Relaxed structures: SrRuTeO6

In SrRuTeO6, one O atom in 18 was replaced by N or F. All runs used one cell of 27 atoms, in which the atoms and the lattice relaxed.

SrRuTeO6 (P312), spin-polarized, relaxed in PBE0:
{"group": "P312", "cell": {"a": 5.219, "c": 5.379}, "sites": [["O", "6l", 0.384, 0.0082, 0.7009], ["Ru", "1d", "1/3", "2/3", 0.5], ["Sr", "1a", 0, 0, 0], ["Te", "1f", "2/3", "1/3", 0.5]]}

N substituting for O in SrRuTeO6 (P312), 1 in 18, spin-polarized, relaxed in HSE06:
27
Lattice="-2.6146 4.5004 5.3927 -2.6602 -4.5695 5.4295 5.1805 0.0048 5.3642" pbc="T T T"
O -0.979 -1.785 3.784
O 2.005 0.066 3.771
O -1.035 1.635 3.779
Sr -0.013 -0.048 5.406
Sr 5.092 0.066 5.425
O -1.681 -2.873 7.049
O 0.872 -1.766 7.008
O -1.975 0.021 7.004
O 3.183 -0.033 7.019
O 0.999 1.669 6.99
O -1.668 2.829 7.016
Te -2.577 1.486 8.049
Te -0.1 -3.011 8.08
Ru 2.57 -1.571 8.086
Te 2.54 1.449 8.089
Ru -0.007 3.053 8.076
Ru -2.791 -1.493 8.205
O 1.55 -2.861 9.138
O 1.633 2.817 9.127
O -0.997 -1.761 9.199
N -3.263 -0.152 9.175
O 1.903 0.02 9.173
O -1.037 1.676 9.171
Sr -0.06 -0.058 10.773
O 0.889 -1.855 12.406
O -2.056 -0.014 12.413
O 0.961 1.66 12.375

N substituting for O in SrRuTeO6 (P312), 1 in 18, spin-polarized, relaxed in PBEsol:
27
Lattice="-2.6388 4.5612 5.3431 -2.6613 -4.5908 5.3571 5.1959 0.0047 5.299" pbc="T T T"
O -0.992 -1.66 3.721
O 1.992 0.022 3.75
O -1.016 1.657 3.749
Sr -0.04 -0.008 5.345
Sr 5.115 0.039 5.36
O -1.69 -2.924 6.925
O 0.897 -1.733 6.902
O -2.007 -0.008 6.917
O 3.173 -0.026 6.871
O 0.942 1.709 6.908
O -1.662 2.884 6.932
Te -0.111 -3.031 7.974
Ru 2.554 -1.571 7.974
Te -2.599 1.531 8.008
Te 2.551 1.461 7.989
Ru -0.004 3.094 8.002
Ru -2.796 -1.461 8.083
O 1.591 -2.849 9.061
O -1.009 -1.733 9.086
O 1.867 -0.014 9.06
O -0.963 1.736 9.107
O 1.626 2.876 9.05
N -3.284 -0.177 9.151
Sr -0.067 -0.032 10.647
O 0.932 -1.793 12.224
O 0.868 1.722 12.23
O -2.026 -0.029 12.265

N substituting for O in SrRuTeO6 (P312), 1 in 18, spin-polarized, relaxed in r2SCAN:
27
Lattice="-2.6328 4.5392 5.3777 -2.6645 -4.5871 5.403 5.1984 0.0035 5.3415" pbc="T T T"
O -1.002 -1.749 3.775
O 2.022 0.062 3.777
O -1.042 1.633 3.767
Sr -0.015 -0.023 5.383
Sr 5.117 0.054 5.396
O -1.685 -2.902 7.003
O 0.871 -1.746 6.971
O -1.994 0.02 6.956
O 3.187 -0.035 6.965
O 0.988 1.692 6.95
O -1.677 2.863 6.991
Te -0.101 -3.014 8.039
Ru 2.587 -1.578 8.048
Te -2.582 1.497 8.037
Te 2.538 1.456 8.056
Ru -0.01 3.092 8.055
Ru -2.806 -1.487 8.158
O 1.576 -2.868 9.107
O 1.88 0.017 9.135
O 1.64 2.849 9.104
O -0.994 -1.759 9.166
N -3.27 -0.163 9.184
O -1.022 1.705 9.162
Sr -0.07 -0.051 10.732
O 0.899 -1.846 12.333
O 0.927 1.703 12.32
O -2.05 0.005 12.358

N substituting for O in SrRuTeO6 (P312), 1 in 18, spin-polarized, relaxed in PBE0:
27
Lattice="-2.614 4.4999 5.3895 -2.6616 -4.5715 5.4273 5.1796 0.0053 5.3607" pbc="T T T"
O -0.979 -1.787 3.783
O 2.003 0.067 3.77
O -1.033 1.635 3.778
Sr -0.013 -0.049 5.403
Sr 5.089 0.068 5.421
O -1.682 -2.875 7.045
O 0.873 -1.77 7.002
O -1.974 0.021 7
O 3.181 -0.032 7.013
O 0.998 1.669 6.986
O -1.67 2.828 7.011
Te -2.578 1.486 8.043
Te -0.102 -3.014 8.077
Ru 2.566 -1.571 8.082
Te 2.541 1.45 8.084
Ru -0.008 3.051 8.071
Ru -2.791 -1.493 8.202
O 1.545 -2.862 9.136
O 1.633 2.816 9.123
O -0.998 -1.761 9.194
N -3.266 -0.151 9.169
O 1.905 0.018 9.169
O -1.039 1.675 9.165
Sr -0.06 -0.059 10.768
O 0.886 -1.856 12.398
O -2.057 -0.016 12.406
O 0.962 1.657 12.368

F substituting for O in SrRuTeO6 (P312), 1 in 18, spin-polarized, relaxed in HSE06:
27
Lattice="-2.6525 4.5637 5.3804 -2.6297 -4.5465 5.3769 5.238 -0.0112 5.3568" pbc="T T T"
O -1.029 -1.631 3.747
O -0.974 1.621 3.69
O 1.951 0.057 3.754
Sr 0.049 0.008 5.377
Sr 5.113 0.03 5.379
O 3.194 0.025 6.945
O -1.706 2.885 6.928
O -1.596 -2.851 6.98
O 0.922 -1.697 7.032
O 0.989 1.718 6.965
O -2.019 -0.026 7.068
Ru -2.587 -1.586 8.046
Te 2.605 1.526 8.03
Te -2.643 1.638 7.976
Te 0.019 -3.055 8.086
Ru 2.612 -1.478 8.063
Ru 0.019 3.024 8.058
O -0.98 -1.752 9.14
O 1.932 0.065 9.113
O -0.947 1.783 9.127
O 1.691 2.846 9.108
O 1.582 -2.876 9.151
F -3.426 -0.131 9.262
Sr 0.004 -0.036 10.754
O 0.918 -1.763 12.323
O -1.969 0.054 12.383
O 0.938 1.67 12.357

F substituting for O in SrRuTeO6 (P312), 1 in 18, spin-polarized, relaxed in PBEsol:
27
Lattice="-2.6635 4.5686 5.3094 -2.6459 -4.5557 5.307 5.2869 -0.0088 5.2973" pbc="T T T"
O -1.023 -1.642 3.728
O 1.981 0.012 3.729
O -0.961 1.651 3.694
Sr 0.035 -0.003 5.32
Sr 5.18 0.019 5.322
O -1.662 2.913 6.824
O -1.667 -2.849 6.87
O 0.964 -1.676 6.902
O -2.011 -0.014 6.939
O 3.28 -0.025 6.86
O 0.97 1.712 6.869
Ru -2.629 -1.606 7.938
Te 2.628 1.507 7.94
Te -2.602 1.624 7.887
Te 0.028 -3.034 7.974
Ru 2.664 -1.528 7.962
Ru 0.04 3.054 7.956
O -1.006 -1.705 9.034
O 1.935 0.009 9.018
O -0.964 1.744 9.036
O 1.659 2.872 9.031
O 1.665 -2.855 9.05
F -3.457 -0.11 9.133
Sr 0.017 -0.024 10.606
O 0.956 -1.727 12.167
O -1.965 0.016 12.191
O 0.936 1.709 12.196

F substituting for O in SrRuTeO6 (P312), 1 in 18, spin-polarized, relaxed in r2SCAN:
27
Lattice="-2.6596 4.5675 5.3562 -2.6356 -4.5533 5.3559 5.2705 -0.0137 5.344" pbc="T T T"
O -0.97 1.639 3.701
O -1.007 -1.686 3.754
O 1.95 0.048 3.753
Sr 0.039 -0.006 5.358
Sr 5.154 0.033 5.364
O -1.603 -2.853 6.94
O 3.233 0.005 6.922
O 0.995 1.706 6.934
O -1.7 2.897 6.88
O 0.949 -1.704 6.992
O -2.017 -0.01 7.011
Te -2.637 1.636 7.932
Ru -2.591 -1.583 8.012
Ru 2.636 -1.499 8.04
Te 2.631 1.525 8.01
Ru 0.024 3.02 8.026
Te 0.025 -3.063 8.059
O 1.597 -2.874 9.141
O -0.98 -1.736 9.113
O 1.972 0.042 9.112
O -0.99 1.754 9.097
O 1.694 2.844 9.102
F -3.416 -0.056 9.209
Sr 0.014 -0.036 10.708
O 0.937 -1.753 12.272
O -1.955 0.043 12.327
O 0.964 1.659 12.302

F substituting for O in SrRuTeO6 (P312), 1 in 18, spin-polarized, relaxed in PBE0:
27
Lattice="-2.6541 4.5682 5.378 -2.6299 -4.5484 5.373 5.2384 -0.0112 5.3531" pbc="T T T"
O -1.034 -1.62 3.745
O -0.974 1.619 3.685
O 1.953 0.057 3.751
Sr 0.047 0.011 5.376
Sr 5.115 0.028 5.376
O 3.191 0.028 6.937
O -1.709 2.886 6.926
O -1.595 -2.852 6.974
O 0.92 -1.698 7.026
O 0.989 1.723 6.957
O -2.02 -0.026 7.065
Ru -2.587 -1.588 8.041
Te 2.605 1.528 8.022
Te -2.645 1.64 7.976
Te 0.02 -3.055 8.079
Ru 2.612 -1.476 8.057
Ru 0.019 3.029 8.053
O 1.584 -2.877 9.144
O -0.98 -1.754 9.136
O 1.928 0.07 9.105
O -0.939 1.786 9.124
O 1.692 2.85 9.101
F -3.434 -0.148 9.263
Sr 0.004 -0.032 10.748
O 0.918 -1.762 12.313
O 0.936 1.677 12.35
O -1.973 0.058 12.372
